Crystal record: MgPbBi2 (P4/mmm)

MgPbBi2 was built from ZnSnBi2 (P4/mmm; itself made from TlBi by substitution) by replacing Sn by Pb, then replacing Zn by Mg.

GPAW relaxed the cell in PBEsol, with GPAW's PBE PAW data sets, plane waves to 550 eV, Gaussian smearing of 0.1 eV. A copy was also relaxed with the machine-learned potential PET-OMat-S.

Computing times, on virtual CPUs of a shared server
Method | k-points | One run
PBEsol (GPAW) | 10×10×6 | 3 min on 2 CPUs
PET-OMat-S | n/a | under 1 s on 1 CPU
One run is the wall time to compute the 4-atom cell from scratch, at fixed geometry with those k-points, plus any analysis of its bands, orbitals and charges, which differs between methods.

A machine-learned potential finds that this structure, once disturbed, distorts and gains at least 9 meV per atom. The density of states is a broadened average over interpolated bands, and can be 20% or more from the value at the Fermi level itself. The Fermi velocity is from interpolated bands, which at times puts it 10 to 20% too low.

Property | Method and value
Formation energy (eV/atom) | PBEsol gives −0.051, PET-OMat-S gives −0.002
Volume per atom (Å³) | PBEsol gives 28.20, PET-OMat-S gives 29.66
Density of states at E_F (states/eV per atom) | PBEsol gives 0.50
Mean Fermi velocity (10⁵ m/s) | PBEsol gives 9.4

It has no band gap in PBEsol, and the states at the Fermi level are mainly Bi p.

At 0 K, PET-OMat-S finds almost no stiffness against one strain.

{"space_group": "P4/mmm (No. 123)", "abc_angstrom": [4.024, 4.024, 6.968], "angles": [90, 90, 90], "sites": [["Mg", "1b", 0, 0, 0.5], ["Pb", "1a", 0, 0, 0], ["Bi", "2h", 0.5, 0.5, 0.2708]]}